Relaxed structures: TaMoN

Films of TaMoN with (100) faces were cut to different thicknesses. Each has the bulk's composition, and bare surfaces. The in-plane lattice was held at the bulk's, and all atoms relaxed.

TaMoN (P4/nmm), relaxed in PBE (VASP):
{"group": "P4/nmm", "origin": 2, "cell": {"a": 3.095, "c": 7.835}, "sites": [["Mo", "2c", 0.25, 0.25, 0.0969], ["N", "2c", 0.25, 0.25, 0.3754], ["Ta", "2c", 0.25, 0.25, 0.665]]}

The (100) surface of TaMoN (P4/nmm), 4.6 Å film, relaxed in PBE (VASP):
9
Lattice="3.095 0 0 0 7.8354 0 0 0 16.0944" pbc="T T F"
N 1.548 4.924 6.504
Ta 1.548 2.932 6.61
Mo 1.548 6.965 6.674
Mo 0 0.661 8.047
N 0 2.805 8.047
Ta 0 4.99 8.047
Mo 1.548 6.965 9.42
Ta 1.548 2.932 9.485
N 1.548 4.924 9.591

The (100) surface of TaMoN (P4/nmm), 6.2 Å film, relaxed in PBE (VASP):
12
Lattice="3.095 0 0 0 7.8354 0 0 0 17.6416" pbc="T T F"
N 1.548 4.938 6.495
Mo 1.548 7.014 6.572
Ta 1.548 2.939 6.653
Mo 0 0.711 7.968
Ta 0 5.207 8.025
N 0 2.932 8.07
Ta 1.548 2.628 9.617
N 1.548 4.903 9.571
Mo 1.548 7.124 9.674
Ta 0 4.897 10.989
Mo 0 0.821 11.069
N 0 2.897 11.146

The (100) surface of TaMoN (P4/nmm), 7.7 Å film, relaxed in PBE (VASP):
15
Lattice="3.095 0 0 0 7.8354 0 0 0 19.1888" pbc="T T F"
N 1.548 4.926 6.504
Ta 1.548 2.934 6.623
Mo 1.548 6.978 6.568
Mo 0 0.688 7.969
N 0 2.897 8.083
Ta 0 5.145 8.055
Ta 1.548 2.554 9.594
N 1.548 4.863 9.594
Mo 1.548 7.051 9.594
N 0 2.897 11.105
Ta 0 5.145 11.133
Mo 0 0.688 11.22
Ta 1.548 2.934 12.566
Mo 1.548 6.978 12.621
N 1.548 4.926 12.685
